Relaxed structures: Nb3Si2

In Nb3Si2, one Si atom in 12 was replaced by As, Sn or Sb. All runs used one cell of 30 atoms, in which the atoms and the lattice relaxed.

As substituting for Si in Nb3Si2 (P4/mbm), 1 in 12, relaxed in r2SCAN:
{"group": "Amm2", "cell": {"a": 10.564, "b": 9.51, "c": 9.53}, "sites": [["As", "2a", 0, 0, 0.8692], ["Nb", "2b", 0.5, 0, 0.3283], ["Nb", "2b", 0.5, 0, 0.6704], ["Nb", "4c", 0.1678, 0, 0.3304], ["Nb", "4c", 0.1693, 0, 0.6677], ["Nb", "4d", 0, 0.249, 0.2488], ["Nb", "4e", 0.5, 0.171, 0.9998], ["Nb", "8f", 0.168, 0.1719, 0.0024], ["Nb", "8f", 0.3335, 0.2498, 0.7497], ["Si", "2a", 0, 0, 0.1336], ["Si", "4c", 0.3339, 0, 0.1277], ["Si", "4c", 0.334, 0, 0.8724], ["Si", "4d", 0, 0.1278, 0.4992], ["Si", "8f", 0.3343, 0.1279, 0.4994]]}

As substituting for Si in Nb3Si2 (P4/mbm), 1 in 12, relaxed in PBEsol:
{"group": "Amm2", "cell": {"a": 10.461, "b": 9.47, "c": 9.494}, "sites": [["As", "2a", 0, 0, 0.8687], ["Nb", "2b", 0.5, 0, 0.3287], ["Nb", "2b", 0.5, 0, 0.67], ["Nb", "4c", 0.1678, 0, 0.3309], ["Nb", "4c", 0.169, 0, 0.6675], ["Nb", "4d", 0, 0.2493, 0.2489], ["Nb", "4e", 0.5, 0.1704, 0.9998], ["Nb", "8f", 0.1677, 0.171, 0.0022], ["Nb", "8f", 0.3334, 0.2499, 0.7498], ["Si", "2a", 0, 0, 0.134], ["Si", "4c", 0.3339, 0, 0.1283], ["Si", "4c", 0.334, 0, 0.8718], ["Si", "4d", 0, 0.1284, 0.4992], ["Si", "8f", 0.3342, 0.1286, 0.4995]]}

As substituting for Si in Nb3Si2 (P4/mbm), 1 in 12, relaxed in HSE06:
{"group": "Amm2", "cell": {"a": 10.535, "b": 9.465, "c": 9.484}, "sites": [["As", "2a", 0, 0, 0.8692], ["Nb", "2b", 0.5, 0, 0.3282], ["Nb", "2b", 0.5, 0, 0.6705], ["Nb", "4c", 0.1678, 0, 0.3302], ["Nb", "4c", 0.1689, 0, 0.6684], ["Nb", "4d", 0, 0.2493, 0.2489], ["Nb", "4e", 0.5, 0.1711, 0.9996], ["Nb", "8f", 0.1678, 0.1719, 0.0022], ["Nb", "8f", 0.3335, 0.2498, 0.7497], ["Si", "2a", 0, 0, 0.134], ["Si", "4c", 0.3339, 0, 0.1282], ["Si", "4c", 0.334, 0, 0.8719], ["Si", "4d", 0, 0.1282, 0.4992], ["Si", "8f", 0.3342, 0.1285, 0.4994]]}

Sn substituting for Si in Nb3Si2 (P4/mbm), 1 in 12, relaxed in r2SCAN:
{"group": "Amm2", "cell": {"a": 10.576, "b": 9.595, "c": 9.588}, "sites": [["Nb", "2b", 0.5, 0, 0.3271], ["Nb", "2b", 0.5, 0, 0.6708], ["Nb", "4c", 0.1687, 0, 0.331], ["Nb", "4c", 0.175, 0, 0.6597], ["Nb", "4d", 0, 0.242, 0.2473], ["Nb", "4e", 0.5, 0.1705, 0.9997], ["Nb", "8f", 0.1718, 0.1777, 0.0077], ["Nb", "8f", 0.3349, 0.2492, 0.7495], ["Si", "2a", 0, 0, 0.1354], ["Si", "4c", 0.3321, 0, 0.8728], ["Si", "4c", 0.334, 0, 0.1277], ["Si", "4d", 0, 0.1275, 0.5006], ["Si", "8f", 0.3375, 0.1271, 0.498], ["Sn", "2a", 0, 0, 0.8685]]}

Sn substituting for Si in Nb3Si2 (P4/mbm), 1 in 12, relaxed in PBEsol:
{"group": "Amm2", "cell": {"a": 10.475, "b": 9.554, "c": 9.549}, "sites": [["Nb", "2b", 0.5, 0, 0.3271], ["Nb", "2b", 0.5, 0, 0.6706], ["Nb", "4c", 0.1688, 0, 0.3314], ["Nb", "4c", 0.1748, 0, 0.6591], ["Nb", "4d", 0, 0.2421, 0.2473], ["Nb", "4e", 0.5, 0.1696, 0.9999], ["Nb", "8f", 0.1717, 0.177, 0.008], ["Nb", "8f", 0.3349, 0.2492, 0.7495], ["Si", "2a", 0, 0, 0.1356], ["Si", "4c", 0.3318, 0, 0.8722], ["Si", "4c", 0.3338, 0, 0.1283], ["Si", "4d", 0, 0.1281, 0.5004], ["Si", "8f", 0.3377, 0.1278, 0.4979], ["Sn", "2a", 0, 0, 0.8681]]}

Sn substituting for Si in Nb3Si2 (P4/mbm), 1 in 12, relaxed in HSE06:
{"group": "Amm2", "cell": {"a": 10.552, "b": 9.552, "c": 9.538}, "sites": [["Nb", "2b", 0.5, 0, 0.3273], ["Nb", "2b", 0.5, 0, 0.6706], ["Nb", "4c", 0.1686, 0, 0.331], ["Nb", "4c", 0.1749, 0, 0.6601], ["Nb", "4d", 0, 0.242, 0.2472], ["Nb", "4e", 0.5, 0.1709, 0.9995], ["Nb", "8f", 0.1716, 0.1779, 0.0075], ["Nb", "8f", 0.3348, 0.2492, 0.7494], ["Si", "2a", 0, 0, 0.1359], ["Si", "4c", 0.3324, 0, 0.8721], ["Si", "4c", 0.3339, 0, 0.1282], ["Si", "4d", 0, 0.128, 0.5006], ["Si", "8f", 0.3373, 0.1275, 0.498], ["Sn", "2a", 0, 0, 0.8684]]}

Sb substituting for Si in Nb3Si2 (P4/mbm), 1 in 12, relaxed in r2SCAN:
{"group": "Amm2", "cell": {"a": 10.61, "b": 9.573, "c": 9.586}, "sites": [["Nb", "2b", 0.5, 0, 0.3269], ["Nb", "2b", 0.5, 0, 0.67], ["Nb", "4c", 0.1693, 0, 0.3319], ["Nb", "4c", 0.1761, 0, 0.6596], ["Nb", "4d", 0, 0.2427, 0.247], ["Nb", "4e", 0.5, 0.1703, 0.9997], ["Nb", "8f", 0.1719, 0.1765, 0.0079], ["Nb", "8f", 0.3351, 0.2491, 0.7493], ["Sb", "2a", 0, 0, 0.8674], ["Si", "2a", 0, 0, 0.138], ["Si", "4c", 0.3335, 0, 0.8726], ["Si", "4c", 0.3342, 0, 0.128], ["Si", "4d", 0, 0.1278, 0.5002], ["Si", "8f", 0.3375, 0.1277, 0.4977]]}

Sb substituting for Si in Nb3Si2 (P4/mbm), 1 in 12, relaxed in PBEsol:
{"group": "Amm2", "cell": {"a": 10.509, "b": 9.532, "c": 9.547}, "sites": [["Nb", "2b", 0.5, 0, 0.3268], ["Nb", "2b", 0.5, 0, 0.6698], ["Nb", "4c", 0.1694, 0, 0.3322], ["Nb", "4c", 0.1758, 0, 0.6591], ["Nb", "4d", 0, 0.2429, 0.247], ["Nb", "4e", 0.5, 0.1693, 0.9999], ["Nb", "8f", 0.1718, 0.1757, 0.0082], ["Nb", "8f", 0.3351, 0.2492, 0.7493], ["Sb", "2a", 0, 0, 0.8669], ["Si", "2a", 0, 0, 0.1382], ["Si", "4c", 0.333, 0, 0.8719], ["Si", "4c", 0.3341, 0, 0.1286], ["Si", "4d", 0, 0.1283, 0.5], ["Si", "8f", 0.3377, 0.1284, 0.4977]]}

Sb substituting for Si in Nb3Si2 (P4/mbm), 1 in 12, relaxed in HSE06:
{"group": "Amm2", "cell": {"a": 10.582, "b": 9.529, "c": 9.535}, "sites": [["Nb", "2b", 0.5, 0, 0.3272], ["Nb", "2b", 0.5, 0, 0.6699], ["Nb", "4c", 0.169, 0, 0.3321], ["Nb", "4c", 0.1759, 0, 0.6601], ["Nb", "4d", 0, 0.2428, 0.2471], ["Nb", "4e", 0.5, 0.1705, 0.9994], ["Nb", "8f", 0.1718, 0.1765, 0.0075], ["Nb", "8f", 0.335, 0.249, 0.7493], ["Sb", "2a", 0, 0, 0.8673], ["Si", "2a", 0, 0, 0.1383], ["Si", "4c", 0.3336, 0, 0.872], ["Si", "4c", 0.3342, 0, 0.1286], ["Si", "4d", 0, 0.1283, 0.5002], ["Si", "8f", 0.3373, 0.1282, 0.4977]]}
